Relaxed structures: Hf2WMo3N6

Hydrostatic pressure was applied to Hf2WMo3N6. The atoms and the lattice relaxed at each pressure.

Hf2WMo3N6 (P3m1), at 1.5 GPa, relaxed in r2SCAN (VASP):
{"group": "P3m1", "cell": {"a": 2.92, "c": 17.156}, "sites": [["Hf", "1a", 0, 0, 0.6632], ["Hf", "1a", 0, 0, 0.835], ["Mo", "1a", 0, 0, 0.1699], ["Mo", "1a", 0, 0, 0.3323], ["Mo", "1a", 0, 0, 0.4952], ["N", "1b", "1/3", "2/3", 0.2504], ["N", "1b", "1/3", "2/3", 0.5781], ["N", "1b", "1/3", "2/3", 0.9225], ["N", "1c", "2/3", "1/3", 0.0863], ["N", "1c", "2/3", "1/3", 0.4131], ["N", "1c", "2/3", "1/3", 0.749], ["W", "1a", 0, 0, 0.005]]}

Hf2WMo3N6 (P3m1), at 1.5 GPa, relaxed in PBEsol (VASP):
{"group": "P3m1", "cell": {"a": 2.896, "c": 17.11}, "sites": [["Hf", "1a", 0, 0, 0.6632], ["Hf", "1a", 0, 0, 0.8351], ["Mo", "1a", 0, 0, 0.17], ["Mo", "1a", 0, 0, 0.3321], ["Mo", "1a", 0, 0, 0.4948], ["N", "1b", "1/3", "2/3", 0.2505], ["N", "1b", "1/3", "2/3", 0.5759], ["N", "1b", "1/3", "2/3", 0.9241], ["N", "1c", "2/3", "1/3", 0.0871], ["N", "1c", "2/3", "1/3", 0.4127], ["N", "1c", "2/3", "1/3", 0.7491], ["W", "1a", 0, 0, 0.0055]]}

Hf2WMo3N6 (P3m1), at 3 GPa, relaxed in r2SCAN (VASP):
{"group": "P3m1", "cell": {"a": 2.915, "c": 17.14}, "sites": [["Hf", "1a", 0, 0, 0.6633], ["Hf", "1a", 0, 0, 0.835], ["Mo", "1a", 0, 0, 0.1698], ["Mo", "1a", 0, 0, 0.3323], ["Mo", "1a", 0, 0, 0.4952], ["N", "1b", "1/3", "2/3", 0.2504], ["N", "1b", "1/3", "2/3", 0.578], ["N", "1b", "1/3", "2/3", 0.9225], ["N", "1c", "2/3", "1/3", 0.0863], ["N", "1c", "2/3", "1/3", 0.4131], ["N", "1c", "2/3", "1/3", 0.749], ["W", "1a", 0, 0, 0.005]]}

Hf2WMo3N6 (P3m1), at 3 GPa, relaxed in PBEsol (VASP):
{"group": "P3m1", "cell": {"a": 2.891, "c": 17.093}, "sites": [["Hf", "1a", 0, 0, 0.6632], ["Hf", "1a", 0, 0, 0.8351], ["Mo", "1a", 0, 0, 0.17], ["Mo", "1a", 0, 0, 0.3321], ["Mo", "1a", 0, 0, 0.4948], ["N", "1b", "1/3", "2/3", 0.2505], ["N", "1b", "1/3", "2/3", 0.5759], ["N", "1b", "1/3", "2/3", 0.9241], ["N", "1c", "2/3", "1/3", 0.0872], ["N", "1c", "2/3", "1/3", 0.4127], ["N", "1c", "2/3", "1/3", 0.7491], ["W", "1a", 0, 0, 0.0055]]}

Hf2WMo3N6 (P3m1), at 4.5 GPa, relaxed in r2SCAN (VASP):
{"group": "P3m1", "cell": {"a": 2.91, "c": 17.124}, "sites": [["Hf", "1a", 0, 0, 0.6633], ["Hf", "1a", 0, 0, 0.835], ["Mo", "1a", 0, 0, 0.1698], ["Mo", "1a", 0, 0, 0.3323], ["Mo", "1a", 0, 0, 0.4953], ["N", "1b", "1/3", "2/3", 0.2504], ["N", "1b", "1/3", "2/3", 0.578], ["N", "1b", "1/3", "2/3", 0.9225], ["N", "1c", "2/3", "1/3", 0.0864], ["N", "1c", "2/3", "1/3", 0.4131], ["N", "1c", "2/3", "1/3", 0.749], ["W", "1a", 0, 0, 0.005]]}

Hf2WMo3N6 (P3m1), at 4.5 GPa, relaxed in PBEsol (VASP):
{"group": "P3m1", "cell": {"a": 2.887, "c": 17.076}, "sites": [["Hf", "1a", 0, 0, 0.6632], ["Hf", "1a", 0, 0, 0.8351], ["Mo", "1a", 0, 0, 0.17], ["Mo", "1a", 0, 0, 0.3321], ["Mo", "1a", 0, 0, 0.4948], ["N", "1b", "1/3", "2/3", 0.2505], ["N", "1b", "1/3", "2/3", 0.5759], ["N", "1b", "1/3", "2/3", 0.924], ["N", "1c", "2/3", "1/3", 0.0872], ["N", "1c", "2/3", "1/3", 0.4127], ["N", "1c", "2/3", "1/3", 0.7491], ["W", "1a", 0, 0, 0.0054]]}

Hf2WMo3N6 (P3m1), at 6 GPa, relaxed in r2SCAN (VASP):
{"group": "P3m1", "cell": {"a": 2.905, "c": 17.108}, "sites": [["Hf", "1a", 0, 0, 0.6633], ["Hf", "1a", 0, 0, 0.8349], ["Mo", "1a", 0, 0, 0.1698], ["Mo", "1a", 0, 0, 0.3323], ["Mo", "1a", 0, 0, 0.4953], ["N", "1b", "1/3", "2/3", 0.2505], ["N", "1b", "1/3", "2/3", 0.5779], ["N", "1b", "1/3", "2/3", 0.9225], ["N", "1c", "2/3", "1/3", 0.0864], ["N", "1c", "2/3", "1/3", 0.4132], ["N", "1c", "2/3", "1/3", 0.749], ["W", "1a", 0, 0, 0.0049]]}

Hf2WMo3N6 (P3m1), at 6 GPa, relaxed in PBEsol (VASP):
{"group": "P3m1", "cell": {"a": 2.882, "c": 17.06}, "sites": [["Hf", "1a", 0, 0, 0.6632], ["Hf", "1a", 0, 0, 0.835], ["Mo", "1a", 0, 0, 0.1699], ["Mo", "1a", 0, 0, 0.3322], ["Mo", "1a", 0, 0, 0.4948], ["N", "1b", "1/3", "2/3", 0.2505], ["N", "1b", "1/3", "2/3", 0.5759], ["N", "1b", "1/3", "2/3", 0.924], ["N", "1c", "2/3", "1/3", 0.0872], ["N", "1c", "2/3", "1/3", 0.4127], ["N", "1c", "2/3", "1/3", 0.7491], ["W", "1a", 0, 0, 0.0054]]}
